Relaxed structures: Ga8P3As5

In Ga8P3As5, every Ga atom was replaced by Al or In. Each began in the structure of Ga8P3As5, and the atoms and the lattice relaxed within its symmetry.

Ga8P3As5 (Amm2), relaxed in r2SCAN (VASP):
{"group": "Amm2", "cell": {"a": 3.948, "b": 15.791, "c": 11.167}, "sites": [["As", "2b", 0.5, 0, 0.8805], ["As", "4d", 0, 0.1239, 0.6224], ["As", "4e", 0.5, 0.2499, 0.8751], ["Ga", "2a", 0, 0, 0.2491], ["Ga", "2a", 0, 0, 0.7528], ["Ga", "4d", 0, 0.2483, 0.2469], ["Ga", "4e", 0.5, 0.1209, 0.4944], ["Ga", "4e", 0.5, 0.1257, 0.0076], ["P", "2b", 0.5, 0, 0.3694], ["P", "4d", 0, 0.1243, 0.1276]]}

Ga8P3As5 (Amm2), relaxed in PBEsol (VASP):
{"group": "Amm2", "cell": {"a": 3.944, "b": 15.765, "c": 11.145}, "sites": [["As", "2b", 0.5, 0, 0.8812], ["As", "4d", 0, 0.1238, 0.6224], ["As", "4e", 0.5, 0.25, 0.3752], ["Ga", "2a", 0, 0, 0.2486], ["Ga", "2a", 0, 0, 0.7534], ["Ga", "4d", 0, 0.2482, 0.2468], ["Ga", "4e", 0.5, 0.1203, 0.4941], ["Ga", "4e", 0.5, 0.126, 0.0081], ["P", "2b", 0.5, 0, 0.3685], ["P", "4d", 0, 0.1243, 0.1276]]}

Ga8P3As5 (Amm2), relaxed in LDA (CP2K):
{"group": "Amm2", "cell": {"a": 3.917, "b": 15.661, "c": 11.073}, "sites": [["As", "2b", 0.5, 0, 0.8811], ["As", "4d", 0, 0.1237, 0.6224], ["As", "4e", 0.5, 0.25, 0.8752], ["Ga", "2a", 0, 0, 0.2486], ["Ga", "2a", 0, 0, 0.7534], ["Ga", "4d", 0, 0.2483, 0.2468], ["Ga", "4e", 0.5, 0.1205, 0.4942], ["Ga", "4e", 0.5, 0.126, 0.008], ["P", "2b", 0.5, 0, 0.3686], ["P", "4d", 0, 0.1243, 0.1276]]}

Al8P3As5 (Amm2), relaxed in PBEsol (VASP):
{"group": "Amm2", "cell": {"a": 3.962, "b": 15.84, "c": 11.198}, "sites": [["Al", "2a", 0, 0, 0.2485], ["Al", "2a", 0, 0, 0.7534], ["Al", "4d", 0, 0.2483, 0.2469], ["Al", "4e", 0.5, 0.1206, 0.4943], ["Al", "4e", 0.5, 0.126, 0.0078], ["As", "2b", 0.5, 0, 0.8814], ["As", "4d", 0, 0.1238, 0.6225], ["As", "4e", 0.5, 0.2499, 0.8752], ["P", "2b", 0.5, 0, 0.3683], ["P", "4d", 0, 0.1243, 0.1275]]}

Al8P3As5 (Amm2), relaxed in LDA (CP2K):
{"group": "Amm2", "cell": {"a": 3.928, "b": 15.709, "c": 11.106}, "sites": [["Al", "2a", 0, 0, 0.2485], ["Al", "2a", 0, 0, 0.7533], ["Al", "4d", 0, 0.2484, 0.2471], ["Al", "4e", 0.5, 0.1208, 0.4946], ["Al", "4e", 0.5, 0.126, 0.0074], ["As", "2b", 0.5, 0, 0.881], ["As", "4d", 0, 0.1238, 0.6226], ["As", "4e", 0.5, 0.25, 0.8752], ["P", "2b", 0.5, 0, 0.3687], ["P", "4d", 0, 0.1243, 0.1274]]}

In8P3As5 (Amm2), relaxed in PBEsol (VASP):
{"group": "Amm2", "cell": {"a": 4.249, "b": 17.007, "c": 12.024}, "sites": [["As", "2b", 0.5, 0, 0.8813], ["As", "4d", 0, 0.1238, 0.6227], ["As", "4e", 0.5, 0.2499, 0.8754], ["In", "2a", 0, 0, 0.2482], ["In", "2a", 0, 0, 0.7534], ["In", "4d", 0, 0.2486, 0.247], ["In", "4e", 0.5, 0.1207, 0.4944], ["In", "4e", 0.5, 0.1261, 0.0075], ["P", "2b", 0.5, 0, 0.3684], ["P", "4d", 0, 0.1244, 0.1274]]}

In8P3As5 (Amm2), relaxed in LDA (CP2K):
{"group": "Amm2", "cell": {"a": 4.22, "b": 16.886, "c": 11.937}, "sites": [["As", "2b", 0.5, 0, 0.8811], ["As", "4d", 0, 0.1238, 0.6227], ["As", "4e", 0.5, 0.2498, 0.8753], ["In", "2a", 0, 0, 0.2484], ["In", "2a", 0, 0, 0.7533], ["In", "4d", 0, 0.2486, 0.2471], ["In", "4e", 0.5, 0.1208, 0.4946], ["In", "4e", 0.5, 0.126, 0.0073], ["P", "2b", 0.5, 0, 0.3686], ["P", "4d", 0, 0.1244, 0.1274]]}

Al8P3As5 (Amm2), held on the lattice of Ga8P3As5, relaxed in r2SCAN (VASP):
{"group": "Amm2", "cell": {"a": 3.949, "b": 15.796, "c": 11.171}, "sites": [["Al", "2a", 0, 0, 0.2486], ["Al", "2a", 0, 0, 0.7532], ["Al", "4d", 0, 0.2483, 0.247], ["Al", "4e", 0.5, 0.1209, 0.4947], ["Al", "4e", 0.5, 0.126, 0.0073], ["As", "2b", 0.5, 0, 0.8809], ["As", "4d", 0, 0.1239, 0.6227], ["As", "4e", 0.5, 0.25, 0.8751], ["P", "2b", 0.5, 0, 0.3689], ["P", "4d", 0, 0.1243, 0.1273]]}

Al8P3As5 (Amm2), held on the lattice of Ga8P3As5, relaxed in PBEsol (VASP):
{"group": "Amm2", "cell": {"a": 3.944, "b": 15.764, "c": 11.145}, "sites": [["Al", "2a", 0, 0, 0.2484], ["Al", "2a", 0, 0, 0.7535], ["Al", "4d", 0, 0.2483, 0.2469], ["Al", "4e", 0.5, 0.1206, 0.4943], ["Al", "4e", 0.5, 0.1261, 0.0079], ["As", "2b", 0.5, 0, 0.8815], ["As", "4d", 0, 0.1238, 0.6225], ["As", "4e", 0.5, 0.2499, 0.8752], ["P", "2b", 0.5, 0, 0.3682], ["P", "4d", 0, 0.1243, 0.1275]]}

Al8P3As5 (Amm2), held on the lattice of Ga8P3As5, relaxed in LDA (CP2K):
{"group": "Amm2", "cell": {"a": 3.917, "b": 15.662, "c": 11.073}, "sites": [["Al", "2a", 0, 0, 0.2485], ["Al", "2a", 0, 0, 0.7533], ["Al", "4d", 0, 0.2484, 0.2471], ["Al", "4e", 0.5, 0.1208, 0.4946], ["Al", "4e", 0.5, 0.126, 0.0075], ["As", "2b", 0.5, 0, 0.8811], ["As", "4d", 0, 0.1238, 0.6226], ["As", "4e", 0.5, 0.2499, 0.8752], ["P", "2b", 0.5, 0, 0.3686], ["P", "4d", 0, 0.1243, 0.1274]]}
